Tetragonal La3YO4F4 from first principles

La3YO4F4 was modelled from YOF (P4/nmm) by replacing 75% of the Y by La in an ordered pattern.

Structure relaxed by r2SCAN in our DFT code. Also run on that structure: the hybrid HSE06 (VASP). Relaxed separately: PBEsol (our DFT code).

Computing times, on virtual CPUs of a shared AMD EPYC server
Method | k-points | One run
r2SCAN (our DFT code) | 5×5×5 | 42 s on 1 CPU
PBEsol (our DFT code) | 5×5×5 | 28 s on 1 CPU
SCAN+rVV10 (VASP) | 5×5×5 | not given
HSE06 (VASP) | 3×3×3 | not given
HSE06+BSE (VASP) | 4×4×4 | not given
One run is the wall time to compute the 12-atom cell from scratch, at fixed geometry with those k-points, plus any analysis of its bands, orbitals and charges, which differs between methods. The time of a method with +BSE in its name includes its semilocal bands and screening, but not the run whose gap it borrows.

Property | Method and value
Band gap (eV) | r2SCAN gives 4.89, HSE06 gives 6.05, PBEsol gives 4.52
Formation energy (eV/atom) | r2SCAN gives −4.155, PBEsol gives −3.884
Volume per atom (Å³) | r2SCAN gives 15.42, PBEsol gives 15.06
Mean static permittivity | r2SCAN gives 14.4, PBEsol gives 15.1
Bulk modulus (GPa) | PBEsol gives 118
Harmonic-mean hole mass (m_e) | r2SCAN gives 2.55, PBEsol gives 2.36

In r2SCAN the gap is indirect; the valence edge is mainly O p; the conduction edge is mainly La d.

At 0 K, r2SCAN finds no imaginary vibration at the zone centre. Its r2SCAN energy of mixing from YOF and LaOF in the P4/nmm structure is +17 meV/atom.

The crystal is tetragonal (I4mm). Its primitive cell in extended XYZ format, in Å:
12
Lattice="0 0 -5.6826 -5.6826 0 0 2.8413 5.7321 2.8413" pbc="T T T"
O -2.812 5.693 2.812
O -0.029 5.693 0.029
O -0.029 5.693 2.812
O -2.812 5.693 0.029
F -0.053 2.901 0.053
F -2.788 2.901 -2.895
F -2.788 2.901 0.053
F -0.053 2.901 -2.895
La -4.262 1.234 -4.262
La -1.421 1.234 -1.421
La 1.421 4.456 -1.421
Y -1.421 4.56 1.421

La has 4 F at 2.60 to 2.61 and 4 O at 2.38 to 2.39 Å; Y has 4 F at 2.55 and 4 O at 2.27 Å.